Computed properties of Ga4Al4N4AsP3 (R3m)

Ga4Al4N4AsP3 was derived from GaAlNP (R3m; itself made from GaN by substitution) by replacing 25% of the P by As in an ordered pattern.

Quantum ESPRESSO relaxed the cell in PBE, with GBRV 1.5 ultrasoft PBE pseudopotentials, cutoffs of 50 Ry for the orbitals and 400 Ry for the density, and Gaussian smearing of 0.1 eV. A copy was also relaxed with the machine-learned potential MACE-MPA-0.

Computing times, on virtual CPUs of a shared server
Method | k-points | One run
PBE (Quantum ESPRESSO) | 6×6×6 | 6.7 min on 8 CPUs
MACE-MPA-0 | n/a | 1 s on 1 CPU
One run is the wall time to compute the 16-atom cell from scratch, at fixed geometry with those k-points, plus any analysis of its bands, orbitals and charges, which differs between methods.

The density of states is a broadened average over interpolated bands, and can be 20% or more from the value at the Fermi level itself. The formation energy's elemental references include orthorhombic P.

Trigonal, R3m (No. 160, hexagonal axes), with a = 7.136 Å, c = 17.650 Å
N 9b (0.3340, 0.1670, 0.2891), 3a (0, 0, 0.6220)
Al 9b (0.3404, 0.1702, 0.1820), 3a (0, 0, 0.5143)
As 3a (0, 0, 0.1235)
P 9b (0.0007, 0.5003, 0.1238)
Ga 9b (0.1670, 0.3339, 0.3227), 3a (0, 0, 0.9875)

Method | Formation energy (eV/atom) | Volume per atom (Å³) | Bulk modulus (GPa) | Density of states within 0.4 eV of E_F (states/eV per atom)
PBE | −0.337 | 16.22 | n/a | 0.09
MACE-MPA-0 | −0.424 | 16.10 | 89 | n/a

It has no band gap in PBE, and the states at the Fermi level are mainly P p and As p.

At 0 K, MACE-MPA-0 finds no imaginary vibration at the zone centre. Its PBE energy of mixing from GaAlNP and GaAlNAs in the R3m structure is +4 meV/atom.